Computed properties of Ge5Se4Te (Immm)

Ge5Se4Te was derived from Pb5Se4Te (Immm) by replacing Pb by Ge.

Method
The geometry is from r2SCAN (VASP, 500 eV cutoff) under symmetry constraints. Values from PBEsol (VASP) and the machine-learned potential PET-OMat-S follow a separate relaxation.

Computing times, on virtual CPUs of a shared Intel Xeon server
Method | k-points | One run
r2SCAN (VASP) | 8×8×8 | 3.3 min on 8 CPUs
PBEsol (VASP) | 8×8×8 | 3.3 min on 4 CPUs
PET-OMat-S | n/a | under 1 s on 1 CPU
One run is the wall time to compute the 10-atom cell from scratch, at fixed geometry with those k-points, plus any analysis of its bands, orbitals and charges, which differs between methods.

A machine-learned potential finds that this structure, once disturbed, distorts and gains at least 27 meV per atom.

Structure
The crystal is orthorhombic (Immm). Its primitive cell in extended XYZ format, in Å:
10
Lattice="-4.0233 0 0 0 5.7034 0 2.0117 -2.8517 -10.0449" pbc="T T T"
Se 0 2.852 -8.033
Se -2.012 0 -2.012
Se 0 2.852 -4.083
Se -2.012 0 -5.962
Te 0 2.852 0
Ge 0 0 0
Ge -2.012 2.852 -6.046
Ge 0 0 -3.999
Ge -2.012 2.852 -2.133
Ge 0 0 -7.912

Properties
Property | Method and value
Formation energy (eV/atom) | r2SCAN gives −0.096, PBEsol gives −0.194, PET-OMat-S gives −0.167
Volume per atom (Å³) | r2SCAN gives 23.05, PBEsol gives 22.37, PET-OMat-S gives 23.64

It has no band gap in r2SCAN.

Stability
At 0 K, PET-OMat-S finds it unstable, with imaginary vibration at the zone centre (down to 108i cm⁻¹).